Relaxed structures: NbIrCuAl

Films of NbIrCuAl with (110) faces were cut to different thicknesses. Each has the bulk's composition, and bare surfaces. The in-plane lattice was held at the bulk's, and all atoms relaxed.

The (110) surface of NbIrCuAl (F-43m), 4.3 Å film, relaxed in r2SCAN (VASP):
8
Lattice="6.1608 0 0 0 4.3564 0 0 0 15.1687" pbc="T T F"
Nb 3.183 2.178 6.428
Cu 1.501 0 6.517
Al 6.058 2.178 6.55
Ir 4.66 0 6.788
Ir 1.58 2.178 8.38
Al 2.977 0 8.619
Nb 0.102 0 8.741
Cu 4.582 2.178 8.652

The (110) surface of NbIrCuAl (F-43m), 4.3 Å film, relaxed in PBEsol (VASP):
8
Lattice="6.1352 0 0 0 4.3382 0 0 0 15.1687" pbc="T T F"
Nb 3.162 2.169 6.441
Cu 1.501 0 6.534
Al 6.04 2.169 6.521
Ir 4.635 0 6.789
Ir 1.567 2.169 8.38
Al 2.973 0 8.648
Cu 4.568 2.169 8.634
Nb 0.095 0 8.728

The (110) surface of NbIrCuAl (F-43m), 6.5 Å film, relaxed in r2SCAN (VASP):
12
Lattice="6.1608 0 0 0 4.3564 0 0 0 17.3373" pbc="T T F"
Cu 1.426 0 6.343
Nb 3.08 2.178 6.53
Al 6.087 2.178 6.481
Ir 4.651 0 6.681
Nb 0.098 0 8.669
Al 3.119 0 8.669
Ir 1.695 2.178 8.669
Cu 4.647 2.178 8.669
Ir 4.651 0 10.657
Nb 3.08 2.178 10.808
Al 6.087 2.178 10.857
Cu 1.426 0 10.994

The (110) surface of NbIrCuAl (F-43m), 6.5 Å film, relaxed in PBEsol (VASP):
12
Lattice="6.1352 0 0 0 4.3382 0 0 0 17.3373" pbc="T T F"
Cu 1.415 0 6.353
Nb 3.068 2.169 6.542
Al 6.073 2.169 6.482
Ir 4.63 0 6.684
Nb 0.099 0 8.669
Al 3.095 0 8.669
Ir 1.687 2.169 8.669
Cu 4.628 2.169 8.669
Ir 4.63 0 10.653
Nb 3.068 2.169 10.796
Al 6.073 2.169 10.855
Cu 1.415 0 10.985

The (110) surface of NbIrCuAl (F-43m), 8.7 Å film, relaxed in r2SCAN (VASP):
16
Lattice="6.1608 0 0 0 4.3564 0 0 0 19.506" pbc="T T F"
Cu 1.53 0 6.512
Nb 3.131 2.178 6.46
Al 6.064 2.178 6.511
Ir 4.605 0 6.7
Ir 1.594 2.178 8.605
Cu 4.596 2.178 8.619
Nb 0.036 0 8.676
Al 3.089 0 8.69
Al 0.008 2.178 10.816
Nb 3.117 2.178 10.83
Cu 1.515 0 10.887
Ir 4.674 0 10.901
Ir 1.524 2.178 12.806
Nb 0.051 0 13.046
Al 2.983 0 12.995
Cu 4.61 2.178 12.994

The (110) surface of NbIrCuAl (F-43m), 8.7 Å film, relaxed in PBEsol (VASP):
16
Lattice="6.1352 0 0 0 4.3382 0 0 0 19.506" pbc="T T F"
Cu 1.528 0 6.531
Nb 3.116 2.169 6.475
Al 6.043 2.169 6.512
Ir 4.582 0 6.71
Ir 1.587 2.169 8.608
Cu 4.575 2.169 8.617
Nb 0.036 0 8.68
Al 3.074 0 8.707
Al 0.007 2.169 10.799
Nb 3.103 2.169 10.826
Cu 1.507 0 10.889
Ir 4.655 0 10.897
Ir 1.514 2.169 12.796
Nb 0.048 0 13.031
Al 2.976 0 12.994
Cu 4.596 2.169 12.974
